Relaxed structures: PdNi

Films of PdNi with (11-20) faces were cut to different thicknesses. Each has the bulk's composition, and bare surfaces. The in-plane lattice was held at the bulk's, and all atoms relaxed.

PdNi (P3m1), spin-polarized, relaxed in PBEsol:
{"group": "P3m1", "cell": {"a": 2.643, "c": 8.407}, "sites": [["Ni", "1a", 0, 0, 0.4855], ["Ni", "1b", "1/3", "2/3", 0.2647], ["Pd", "1a", 0, 0, 0.0146], ["Pd", "1c", "2/3", "1/3", 0.7352]]}

PdNi (P3m1), spin-polarized, relaxed in r2SCAN:
{"group": "P3m1", "cell": {"a": 2.663, "c": 8.496}, "sites": [["Ni", "1a", 0, 0, 0.4868], ["Ni", "1b", "1/3", "2/3", 0.2651], ["Pd", "1a", 0, 0, 0.0147], ["Pd", "1c", "2/3", "1/3", 0.7334]]}

The (11-20) surface of PdNi (P3m1), 4.0 Å film, spin-polarized, relaxed in PBEsol:
12
Lattice="8.4072 0 0 0 4.5786 0 0 0 15.6435" pbc="T T F"
Pd 8.285 2.271 6.496
Pd 2.232 3.722 6.48
Ni 6.201 0.878 6.715
Ni 4.303 2.285 6.714
Pd 2.166 1.435 7.822
Ni 6.238 3.179 7.822
Ni 4.269 4.569 7.822
Pd 8.338 4.556 7.822
Ni 6.201 0.878 8.928
Ni 4.303 2.285 8.929
Pd 8.285 2.271 9.148
Pd 2.232 3.722 9.164

The (11-20) surface of PdNi (P3m1), 4.0 Å film, spin-polarized, relaxed in r2SCAN:
12
Lattice="8.4953 0 0 0 4.612 0 0 0 15.6435" pbc="T T F"
Pd 8.344 2.294 6.5
Pd 2.277 3.757 6.477
Ni 6.264 0.833 6.708
Ni 4.358 2.312 6.705
Ni 4.311 0.025 7.822
Pd 2.203 1.451 7.822
Ni 6.294 3.215 7.822
Pd 8.421 4.59 7.822
Ni 6.264 0.833 8.936
Ni 4.358 2.312 8.939
Pd 8.344 2.294 9.143
Pd 2.277 3.757 9.166

The (11-20) surface of PdNi (P3m1), 5.3 Å film, spin-polarized, relaxed in PBEsol:
16
Lattice="8.4072 0 0 0 4.5786 0 0 0 16.9652" pbc="T T F"
Pd 2.236 3.74 6.434
Pd 8.293 2.263 6.456
Ni 4.287 2.284 6.822
Ni 6.203 0.907 6.867
Pd 2.166 1.451 7.769
Ni 6.247 3.164 7.771
Ni 4.261 4.542 7.795
Pd 8.342 4.541 7.756
Ni 6.247 0.875 9.194
Ni 4.261 2.253 9.17
Pd 8.342 2.252 9.209
Pd 2.166 3.741 9.196
Ni 6.203 3.197 10.098
Ni 4.287 4.573 10.143
Pd 2.236 1.45 10.531
Pd 8.293 4.552 10.509

The (11-20) surface of PdNi (P3m1), 5.3 Å film, spin-polarized, relaxed in r2SCAN:
16
Lattice="8.4953 0 0 0 4.612 0 0 0 16.9652" pbc="T T F"
Pd 8.363 2.278 6.432
Pd 2.287 3.798 6.402
Ni 4.326 2.299 6.723
Ni 6.268 0.869 6.868
Pd 2.211 1.502 7.751
Ni 6.304 3.156 7.77
Ni 4.286 4.588 7.803
Pd 8.433 4.57 7.757
Ni 6.304 0.85 9.195
Ni 4.286 2.282 9.162
Pd 8.433 2.264 9.208
Pd 2.211 3.808 9.214
Ni 6.268 3.175 10.098
Ni 4.326 4.605 10.242
Pd 8.363 4.584 10.533
Pd 2.287 1.492 10.564

The (11-20) surface of PdNi (P3m1), 6.6 Å film, spin-polarized, relaxed in PBEsol:
20
Lattice="8.4072 0 0 0 4.5786 0 0 0 18.2869" pbc="T T F"
Pd 8.276 2.276 6.464
Pd 2.257 3.754 6.45
Ni 6.196 0.912 6.848
Ni 4.301 2.3 6.83
Pd 2.167 1.463 7.743
Pd 8.341 4.551 7.725
Ni 6.23 3.149 7.859
Ni 4.271 4.568 7.857
Ni 6.217 0.728 9.143
Ni 4.313 2.255 9.143
Pd 8.288 2.261 9.143
Pd 2.195 3.754 9.143
Ni 6.23 3.149 10.428
Ni 4.271 4.568 10.43
Pd 2.167 1.463 10.544
Pd 8.341 4.551 10.562
Ni 6.196 0.912 11.438
Ni 4.301 2.3 11.456
Pd 8.276 2.276 11.823
Pd 2.257 3.754 11.837

The (11-20) surface of PdNi (P3m1), 6.6 Å film, spin-polarized, relaxed in r2SCAN:
20
Lattice="8.4953 0 0 0 4.612 0 0 0 18.2869" pbc="T T F"
Pd 8.368 2.281 6.44
Pd 2.319 3.787 6.43
Ni 6.286 0.971 6.845
Ni 4.336 2.276 6.81
Pd 2.188 1.47 7.735
Pd 8.416 4.574 7.713
Ni 4.322 0.018 7.829
Ni 6.26 3.158 7.878
Ni 6.275 0.722 9.143
Ni 4.344 2.273 9.143
Pd 8.354 2.28 9.143
Pd 2.226 3.773 9.143
Ni 6.26 3.158 10.409
Ni 4.322 0.018 10.458
Pd 2.188 1.47 10.552
Pd 8.416 4.574 10.574
Ni 6.286 0.971 11.442
Ni 4.336 2.276 11.477
Pd 8.368 2.281 11.847
Pd 2.319 3.787 11.857

The (11-20) surface of PdNi (P3m1), 7.9 Å film, spin-polarized, relaxed in PBEsol:
24
Lattice="8.4072 0 0 0 4.5786 0 0 0 19.6087" pbc="T T F"
Pd 8.268 2.278 6.44
Pd 2.269 3.752 6.426
Ni 6.197 0.94 6.914
Ni 4.306 2.329 6.878
Pd 2.164 1.46 7.723
Pd 8.343 4.544 7.706
Ni 4.271 0.008 7.9
Ni 6.228 3.179 7.917
Pd 8.305 2.243 9.123
Pd 2.193 3.746 9.129
Ni 6.216 0.753 9.215
Ni 4.294 2.239 9.199
Ni 6.216 3.043 10.394
Ni 4.294 4.528 10.409
Pd 2.193 1.457 10.48
Pd 8.305 4.532 10.486
Ni 6.228 0.89 11.692
Ni 4.271 2.297 11.709
Pd 8.343 2.255 11.903
Pd 2.164 3.749 11.886
Ni 4.306 0.04 12.73
Ni 6.197 3.23 12.695
Pd 2.269 1.463 13.183
Pd 8.268 4.567 13.169

The (11-20) surface of PdNi (P3m1), 7.9 Å film, spin-polarized, relaxed in r2SCAN:
24
Lattice="8.4953 0 0 0 4.612 0 0 0 19.6087" pbc="T T F"
Pd 8.344 2.282 6.417
Pd 2.324 3.81 6.383
Ni 4.368 2.344 6.762
Ni 6.265 0.903 6.916
Pd 2.215 1.504 7.696
Pd 8.433 4.567 7.694
Ni 4.298 0.006 7.869
Ni 6.278 3.195 7.896
Pd 8.381 2.255 9.118
Pd 2.226 3.797 9.124
Ni 6.261 0.743 9.21
Ni 4.322 2.265 9.18
Ni 6.261 3.049 10.399
Ni 4.322 4.571 10.429
Pd 2.226 1.491 10.485
Pd 8.381 4.561 10.491
Ni 6.278 0.889 11.713
Ni 4.298 2.312 11.74
Pd 8.433 2.261 11.915
Pd 2.215 3.81 11.913
Ni 6.265 3.209 12.692
Ni 4.368 0.038 12.847
Pd 2.324 1.504 13.226
Pd 8.344 4.587 13.192
